Relaxed structures: RuCuAg

Films of RuCuAg with (100) faces were cut to different thicknesses. Each has the bulk's composition, and bare surfaces. The in-plane lattice was held at the bulk's, and all atoms relaxed.

The (100) surface of RuCuAg (I4mm), 3.9 Å film, relaxed in PBEsol (VASP):
9
Lattice="12.0529 0 0 0 2.6206 0 0 0 15.622" pbc="T T F"
Ag 10.069 1.31 6.404
Cu 1.803 1.31 6.593
Ru 6.197 1.31 6.709
Ru 0.026 0 7.811
Ag 3.849 0 7.811
Cu 8.199 0 7.811
Ru 6.197 1.31 8.913
Cu 1.803 1.31 9.029
Ag 10.069 1.31 9.218

The (100) surface of RuCuAg (I4mm), 5.2 Å film, relaxed in PBEsol (VASP):
12
Lattice="12.0529 0 0 0 2.6206 0 0 0 16.9329" pbc="T T F"
Cu 1.694 1.31 6.562
Ag 9.984 1.31 6.665
Ru 6.345 1.31 6.787
Ag 3.923 0 7.237
Ru 0.001 0 7.898
Cu 8.186 0 7.995
Cu 2.159 1.31 8.938
Ru 6.027 1.31 9.035
Ag 9.949 1.31 9.696
Ru 0.319 0 10.145
Ag 3.957 0 10.268
Cu 7.721 0 10.37

The (100) surface of RuCuAg (I4mm), 6.6 Å film, relaxed in PBEsol (VASP):
15
Lattice="12.0529 0 0 0 2.6206 0 0 0 18.2439" pbc="T T F"
Ag 10.321 1.31 6.198
Cu 1.641 1.31 6.654
Cu 8.244 0 7.108
Ru 6.039 1.31 7.077
Ag 3.726 0 7.642
Ru 11.978 0 7.939
Cu 1.901 1.31 9.122
Ru 6.956 1.31 9.122
Ag 9.693 1.31 9.122
Ru 11.978 0 10.305
Ag 3.726 0 10.602
Cu 8.244 0 11.136
Ru 6.039 1.31 11.167
Cu 1.641 1.31 11.59
Ag 10.321 1.31 12.046
